Relaxed structures: SnPtS2Se2

A uniaxial stress strained SnPtS2Se2 along [010]. Positive strain is tensile. Indices refer to the conventional cell of the ordered crystal (Pm). On the hexagonal axes of the simpler crystal in which S and Se aren't told apart, [010] is of the type <11-20>. The atoms and the rest of the lattice relaxed, so that the only stress is the imposed one.

SnPtS2Se2 (Pm), relaxed in PBE+D3(BJ) (VASP):
{"group": "Pm", "cell": {"a": 6.415, "b": 3.709, "c": 10.809, "beta": 90.04}, "sites": [["Pt", "1a", 0.0002, 0, 0.0082], ["Pt", "1b", 0.5002, 0.5, 0.0075], ["S", "1a", 0.3337, 0, 0.1155], ["S", "1b", 0.1672, 0.5, 0.3609], ["S", "1b", 0.8324, 0.5, 0.6326], ["S", "1b", 0.8337, 0.5, 0.1153], ["Se", "1a", 0.3338, 0, 0.6479], ["Se", "1a", 0.6661, 0, 0.3448], ["Se", "1a", 0.6673, 0, 0.8877], ["Se", "1b", 0.1658, 0.5, 0.8884], ["Sn", "1a", 0.9996, 0, 0.4957], ["Sn", "1b", 0.5001, 0.5, 0.4954]]}

SnPtS2Se2 (Pm), -2.4% uniaxial strain along [010], relaxed in PBE+D3(BJ) (VASP):
{"group": "Pm", "cell": {"a": 6.449, "b": 3.62, "c": 10.974, "beta": 90.84}, "sites": [["Pt", "1a", 0.9996, 0, 0.0084], ["Pt", "1b", 0.4996, 0.5, 0.0077], ["S", "1a", 0.3332, 0, 0.1157], ["S", "1b", 0.1664, 0.5, 0.3617], ["S", "1b", 0.8332, 0.5, 0.1155], ["S", "1b", 0.8342, 0.5, 0.6314], ["Se", "1a", 0.3357, 0, 0.6467], ["Se", "1a", 0.6649, 0, 0.3457], ["Se", "1a", 0.6672, 0, 0.8878], ["Se", "1b", 0.1657, 0.5, 0.8884], ["Sn", "1a", 0.9999, 0, 0.4955], ["Sn", "1b", 0.5004, 0.5, 0.4954]]}

SnPtS2Se2 (Pm), -1.2% uniaxial strain along [010], relaxed in PBE+D3(BJ) (VASP):
{"group": "Pm", "cell": {"a": 6.432, "b": 3.664, "c": 10.894, "beta": 90.43}, "sites": [["Pt", "1a", 0.9999, 0, 0.0083], ["Pt", "1b", 0.4999, 0.5, 0.0076], ["S", "1a", 0.3335, 0, 0.1156], ["S", "1b", 0.1668, 0.5, 0.3613], ["S", "1b", 0.8333, 0.5, 0.632], ["S", "1b", 0.8335, 0.5, 0.1154], ["Se", "1a", 0.3347, 0, 0.6473], ["Se", "1a", 0.6655, 0, 0.3453], ["Se", "1a", 0.6673, 0, 0.8878], ["Se", "1b", 0.1657, 0.5, 0.8885], ["Sn", "1a", 0.9997, 0, 0.4956], ["Sn", "1b", 0.5003, 0.5, 0.4954]]}

SnPtS2Se2 (Pm), +1.2% uniaxial strain along [010], relaxed in PBE+D3(BJ) (VASP):
{"group": "Pm", "cell": {"a": 6.4, "b": 3.753, "c": 10.701, "beta": 90.36}, "sites": [["Pt", "1a", 0.0005, 0, 0.992], ["Pt", "1b", 0.5005, 0.5, 0.9927], ["S", "1a", 0.3339, 0, 0.8845], ["S", "1b", 0.1676, 0.5, 0.6397], ["S", "1b", 0.8314, 0.5, 0.3662], ["S", "1b", 0.8338, 0.5, 0.8847], ["Se", "1a", 0.3329, 0, 0.3509], ["Se", "1a", 0.6666, 0, 0.6559], ["Se", "1a", 0.6675, 0, 0.1128], ["Se", "1b", 0.1659, 0.5, 0.112], ["Sn", "1a", 0.9994, 0, 0.5041], ["Sn", "1b", 0.5, 0.5, 0.5044]]}

SnPtS2Se2 (Pm), +2.4% uniaxial strain along [010], relaxed in PBE+D3(BJ) (VASP):
{"group": "Pm", "cell": {"a": 6.383, "b": 3.798, "c": 10.612, "beta": 90.71}, "sites": [["Pt", "1a", 0.0009, 0, 0.9922], ["Pt", "1b", 0.501, 0.5, 0.9929], ["S", "1a", 0.3343, 0, 0.8845], ["S", "1b", 0.1679, 0.5, 0.6401], ["S", "1b", 0.8304, 0.5, 0.3654], ["S", "1b", 0.8342, 0.5, 0.8848], ["Se", "1a", 0.3319, 0, 0.3501], ["Se", "1a", 0.667, 0, 0.6564], ["Se", "1a", 0.6676, 0, 0.1131], ["Se", "1b", 0.166, 0.5, 0.1123], ["Sn", "1a", 0.9991, 0, 0.504], ["Sn", "1b", 0.4998, 0.5, 0.5044]]}

SnPtS2Se2 (Pm), +2.4% uniaxial strain along [010], other dimensions held, relaxed in PBE+D3(BJ) (VASP):
{"group": "Pm", "cell": {"a": 6.415, "b": 3.798, "c": 10.809, "beta": 90.03}, "sites": [["Pt", "1a", 0.0008, 0, 0.0077], ["Pt", "1b", 0.5008, 0.5, 0.0071], ["S", "1a", 0.336, 0, 0.1133], ["S", "1b", 0.1665, 0.5, 0.3623], ["S", "1b", 0.8322, 0.5, 0.6319], ["S", "1b", 0.8359, 0.5, 0.1132], ["Se", "1a", 0.334, 0, 0.6473], ["Se", "1a", 0.6651, 0, 0.346], ["Se", "1a", 0.6655, 0, 0.8894], ["Se", "1b", 0.1641, 0.5, 0.89], ["Sn", "1a", 0.9993, 0, 0.496], ["Sn", "1b", 0.4999, 0.5, 0.4957]]}
